Relaxed structures: Ta2NbVO10

In Ta2NbVO10, every V atom was replaced by P, As or Bi. Each began in the structure of Ta2NbVO10, and the atoms and the lattice relaxed within its symmetry.

Ta2NbVO10 (Pm), relaxed in PBE:
{"group": "Pm", "cell": {"a": 3.97, "b": 3.801, "c": 12.773, "beta": 90.02}, "sites": [["Nb", "1a", 0.9404, 0, 0.8609], ["O", "1a", 0.0037, 0, 0.6876], ["O", "1a", 0.0081, 0, 0.3054], ["O", "1a", 0.4905, 0, 0.8616], ["O", "1a", 0.5072, 0, 0.1488], ["O", "1a", 0.9949, 0, 0.011], ["O", "1b", 0.0138, 0.5, 0.4961], ["O", "1b", 0.5145, 0.5, 0.6485], ["O", "1b", 0.5197, 0.5, 0.3471], ["O", "1b", 0.9911, 0.5, 0.1769], ["O", "1b", 0.9988, 0.5, 0.8197], ["Ta", "1b", 0.0503, 0.5, 0.6442], ["Ta", "1b", 0.0581, 0.5, 0.3452], ["V", "1a", 0.9089, 0, 0.1468]]}

Ta2NbPO10 (Pm), held on the lattice of Ta2NbVO10, relaxed in PBE:
{"group": "Pm", "cell": {"a": 3.97, "b": 3.801, "c": 12.773, "beta": 90.02}, "sites": [["Nb", "1a", 0.959, 0, 0.8721], ["O", "1a", 0.0019, 0, 0.6906], ["O", "1a", 0.008, 0, 0.0261], ["O", "1a", 0.0108, 0, 0.2806], ["O", "1a", 0.5094, 0, 0.8722], ["O", "1a", 0.5097, 0, 0.1505], ["O", "1b", 0.0107, 0.5, 0.8275], ["O", "1b", 0.0111, 0.5, 0.4916], ["O", "1b", 0.5077, 0.5, 0.6471], ["O", "1b", 0.5157, 0.5, 0.3459], ["O", "1b", 0.9811, 0.5, 0.1738], ["P", "1a", 0.8799, 0, 0.1444], ["Ta", "1b", 0.0387, 0.5, 0.6418], ["Ta", "1b", 0.0563, 0.5, 0.3357]]}
